Relaxed structures: MgPd5Ag4

Films of MgPd5Ag4 with (101) faces were cut to different thicknesses. Each has the bulk's composition, and bare surfaces. Indices refer to the conventional cell of the ordered crystal (P4/mmm). On the cubic axes of the simpler crystal in which Mg and Ag aren't told apart, (101) is of the type {510}. The in-plane lattice was held at the bulk's, and all atoms relaxed.

MgPd5Ag4 (P4/mmm), relaxed in r2SCAN+rVV10:
{"group": "P4/mmm", "cell": {"a": 3.141, "c": 15.931}, "sites": [["Ag", "2g", 0, 0, 0.1985], ["Ag", "2g", 0, 0, 0.3994], ["Mg", "1a", 0, 0, 0], ["Pd", "1d", 0.5, 0.5, 0.5], ["Pd", "2h", 0.5, 0.5, 0.0939], ["Pd", "2h", 0.5, 0.5, 0.2981]]}

The (101) surface of MgPd5Ag4 (P4/mmm), 6.2 Å film, relaxed in r2SCAN:
20
Lattice="16.324 0 0 0 3.1588 0 0 0 18.584" pbc="T T F"
Ag 9.076 0 6.295
Pd 1.407 1.579 6.938
Ag 12.63 0 7.036
Pd 4.43 1.579 7.495
Pd 7.187 1.579 7.526
Mg 15.752 0 7.697
Pd 10.556 1.579 7.951
Ag 2.622 0 8.787
Pd 13.965 1.579 8.921
Ag 5.758 0 9.33
Ag 8.679 0 9.254
Pd 0.471 1.579 9.663
Ag 11.814 0 9.797
Pd 3.881 1.579 10.633
Mg 15.008 0 10.887
Pd 7.249 1.579 11.058
Pd 10.006 1.579 11.089
Ag 1.806 0 11.548
Pd 13.029 1.579 11.646
Ag 5.36 0 12.289

The (101) surface of MgPd5Ag4 (P4/mmm), 6.2 Å film, relaxed in PBEsol:
20
Lattice="16.0272 0 0 0 3.1468 0 0 0 18.584" pbc="T T F"
Ag 8.93 0 6.296
Pd 1.434 1.573 6.948
Ag 12.4 0 7.061
Pd 4.36 1.573 7.489
Pd 7.081 1.573 7.54
Mg 15.46 0 7.675
Pd 10.347 1.573 7.965
Ag 2.594 0 8.796
Pd 13.699 1.573 8.944
Ag 5.655 0 9.313
Ag 8.519 0 9.271
Pd 0.475 1.573 9.64
Ag 11.58 0 9.788
Pd 3.827 1.573 10.619
Mg 14.741 0 10.909
Pd 7.093 1.573 11.044
Pd 9.814 1.573 11.095
Ag 1.774 0 11.523
Pd 12.74 1.573 11.636
Ag 5.243 0 12.288

The (101) surface of MgPd5Ag4 (P4/mmm), 6.2 Å film, relaxed in r2SCAN+rVV10:
20
Lattice="16.2371 0 0 0 3.1413 0 0 0 18.584" pbc="T T F"
Ag 9.035 0 6.292
Pd 1.413 1.571 6.941
Ag 12.56 0 7.044
Pd 4.411 1.571 7.486
Pd 7.155 1.571 7.528
Mg 15.662 0 7.688
Pd 10.491 1.571 7.957
Ag 2.617 0 8.791
Pd 13.887 1.571 8.93
Ag 5.729 0 9.324
Ag 8.631 0 9.26
Pd 0.472 1.571 9.653
Ag 11.742 0 9.793
Pd 3.868 1.571 10.627
Mg 14.935 0 10.896
Pd 7.204 1.571 11.056
Pd 9.949 1.571 11.098
Ag 1.8 0 11.54
Pd 12.946 1.571 11.643
Ag 5.324 0 12.292

The (101) surface of MgPd5Ag4 (P4/mmm), 9.3 Å film, relaxed in r2SCAN:
30
Lattice="16.324 0 0 0 3.1588 0 0 0 21.6695" pbc="T T F"
Ag 9.385 0 6.509
Pd 1.326 1.579 6.916
Ag 12.505 0 7.128
Pd 4.325 1.579 7.168
Pd 7.231 1.579 7.342
Mg 15.66 0 7.656
Pd 10.657 1.579 8.373
Ag 2.67 0 8.701
Ag 5.632 0 8.969
Pd 13.891 1.579 8.962
Ag 8.528 0 9.242
Pd 0.479 1.579 9.566
Ag 11.949 0 10.212
Pd 3.982 1.579 10.543
Mg 15.065 0 10.835
Pd 6.903 1.579 10.835
Pd 9.825 1.579 11.126
Ag 1.858 0 11.457
Pd 13.328 1.579 12.103
Ag 5.279 0 12.428
Ag 8.175 0 12.7
Pd 16.24 1.579 12.707
Ag 11.137 0 12.969
Pd 3.15 1.579 13.296
Mg 14.471 0 14.013
Pd 6.576 1.579 14.328
Ag 1.302 0 14.542
Pd 9.481 1.579 14.501
Pd 12.481 1.579 14.754
Ag 4.422 0 15.16

The (101) surface of MgPd5Ag4 (P4/mmm), 9.3 Å film, relaxed in PBEsol:
30
Lattice="16.0272 0 0 0 3.1468 0 0 0 21.6695" pbc="T T F"
Ag 9.262 0 6.567
Pd 1.36 1.573 6.911
Ag 12.277 0 7.126
Pd 4.276 1.573 7.182
Pd 7.118 1.573 7.372
Mg 15.37 0 7.619
Pd 10.499 1.573 8.428
Ag 2.64 0 8.702
Ag 5.539 0 8.982
Pd 13.619 1.573 8.958
Ag 8.386 0 9.259
Pd 0.477 1.573 9.528
Ag 11.753 0 10.253
Pd 3.909 1.573 10.539
Mg 14.792 0 10.835
Pd 6.778 1.573 10.835
Pd 9.647 1.573 11.131
Ag 1.803 0 11.417
Pd 13.079 1.573 12.141
Ag 5.17 0 12.411
Ag 8.017 0 12.687
Pd 15.964 1.573 12.711
Ag 10.915 0 12.967
Pd 3.057 1.573 13.242
Mg 14.214 0 14.05
Pd 6.438 1.573 14.298
Ag 1.279 0 14.543
Pd 9.28 1.573 14.487
Pd 12.196 1.573 14.759
Ag 4.294 0 15.103

The (101) surface of MgPd5Ag4 (P4/mmm), 9.3 Å film, relaxed in r2SCAN+rVV10:
30
Lattice="16.2371 0 0 0 3.1413 0 0 0 21.6695" pbc="T T F"
Ag 9.344 0 6.525
Pd 1.338 1.571 6.926
Ag 12.436 0 7.133
Pd 4.306 1.571 7.17
Pd 7.188 1.571 7.344
Mg 15.573 0 7.648
Pd 10.603 1.571 8.391
Ag 2.666 0 8.715
Ag 5.602 0 8.975
Pd 13.813 1.571 8.968
Ag 8.476 0 9.241
Pd 0.478 1.571 9.563
Ag 11.888 0 10.221
Pd 3.967 1.571 10.552
Mg 14.985 0 10.835
Pd 6.867 1.571 10.835
Pd 9.766 1.571 11.118
Ag 1.846 0 11.448
Pd 13.255 1.571 12.106
Ag 5.257 0 12.429
Ag 8.132 0 12.694
Pd 16.158 1.571 12.701
Ag 11.068 0 12.954
Pd 3.13 1.571 13.279
Mg 14.397 0 14.021
Pd 6.546 1.571 14.326
Ag 1.298 0 14.537
Pd 9.428 1.571 14.5
Pd 12.395 1.571 14.743
Ag 4.389 0 15.145

The (101) surface of MgPd5Ag4 (P4/mmm), 12.3 Å film, relaxed in r2SCAN:
40
Lattice="16.324 0 0 0 3.1588 0 0 0 24.755" pbc="T T F"
Ag 9.577 0 6.625
Pd 1.139 1.579 6.819
Ag 12.472 0 6.974
Pd 4.062 1.579 7.097
Mg 15.513 0 7.595
Pd 7.607 1.579 7.726
Pd 10.815 1.579 8.493
Ag 2.456 0 8.601
Ag 5.587 0 8.709
Pd 13.74 1.579 8.871
Pd 0.318 1.579 9.523
Ag 8.841 0 9.609
Pd 3.926 1.579 10.299
Ag 11.98 0 10.393
Pd 6.818 1.579 10.623
Mg 14.878 0 10.755
Ag 1.871 0 11.342
Pd 10.049 1.579 11.551
Ag 5.153 0 12.198
Pd 13.294 1.579 12.287
Pd 16.208 1.579 12.468
Ag 8.025 0 12.558
Pd 3.129 1.579 13.204
Ag 11.306 0 13.413
Mg 14.623 0 14
Pd 6.36 1.579 14.132
Ag 1.197 0 14.362
Pd 9.252 1.579 14.456
Ag 4.336 0 15.146
Pd 12.859 1.579 15.232
Pd 15.761 1.579 15.884
Ag 7.59 0 16.046
Ag 10.722 0 16.154
Pd 2.362 1.579 16.262
Pd 5.571 1.579 17.029
Mg 13.988 0 17.16
Pd 9.116 1.579 17.658
Ag 0.706 0 17.781
Pd 12.038 1.579 17.936
Ag 3.601 0 18.13

The (101) surface of MgPd5Ag4 (P4/mmm), 12.3 Å film, relaxed in PBEsol:
40
Lattice="16.0272 0 0 0 3.1468 0 0 0 24.755" pbc="T T F"
Ag 9.411 0 6.658
Pd 1.191 1.573 6.829
Ag 12.252 0 6.997
Pd 4.061 1.573 7.141
Mg 15.25 0 7.573
Pd 7.483 1.573 7.776
Pd 10.62 1.573 8.513
Ag 2.45 0 8.611
Ag 5.511 0 8.773
Pd 13.497 1.573 8.875
Pd 0.346 1.573 9.511
Ag 8.696 0 9.641
Pd 3.857 1.573 10.315
Ag 11.774 0 10.392
Pd 6.711 1.573 10.659
Mg 14.623 0 10.755
Ag 1.834 0 11.332
Pd 9.886 1.573 11.564
Ag 5.048 0 12.192
Pd 13.034 1.573 12.284
Pd 15.931 1.573 12.471
Ag 7.89 0 12.563
Pd 3.052 1.573 13.191
Ag 11.104 0 13.423
Mg 14.342 0 14
Pd 6.227 1.573 14.096
Ag 1.164 0 14.363
Pd 9.081 1.573 14.44
Ag 4.242 0 15.114
Pd 12.592 1.573 15.244
Pd 15.469 1.573 15.88
Ag 7.427 0 15.982
Ag 10.488 0 16.144
Pd 2.318 1.573 16.242
Pd 5.455 1.573 16.979
Mg 13.715 0 17.182
Pd 8.877 1.573 17.614
Ag 0.686 0 17.758
Pd 11.747 1.573 17.926
Ag 3.527 0 18.097

The (101) surface of MgPd5Ag4 (P4/mmm), 12.3 Å film, relaxed in r2SCAN+rVV10:
40
Lattice="16.2371 0 0 0 3.1413 0 0 0 24.755" pbc="T T F"
Ag 9.515 0 6.656
Pd 1.16 1.571 6.84
Ag 12.4 0 6.995
Pd 4.058 1.571 7.103
Mg 15.436 0 7.598
Pd 7.535 1.571 7.734
Pd 10.753 1.571 8.518
Ag 2.464 0 8.625
Ag 5.542 0 8.741
Pd 13.67 1.571 8.885
Pd 0.331 1.571 9.533
Ag 8.778 0 9.609
Pd 3.901 1.571 10.331
Ag 11.921 0 10.402
Pd 6.776 1.571 10.633
Mg 14.806 0 10.757
Ag 1.86 0 11.357
Pd 9.991 1.571 11.539
Ag 5.127 0 12.209
Pd 13.225 1.571 12.283
Ag 7.981 0 12.546
Pd 16.12 1.571 12.472
Pd 3.116 1.571 13.216
Ag 11.248 0 13.398
Mg 14.538 0 13.998
Pd 6.332 1.571 14.122
Ag 1.186 0 14.353
Pd 9.207 1.571 14.424
Ag 4.329 0 15.146
Pd 12.776 1.571 15.222
Pd 15.674 1.571 15.87
Ag 7.566 0 16.014
Ag 10.643 0 16.13
Pd 2.355 1.571 16.237
Pd 5.572 1.571 17.021
Mg 13.908 0 17.157
Pd 9.05 1.571 17.652
Ag 0.708 0 17.76
Pd 11.948 1.571 17.915
Ag 3.593 0 18.099
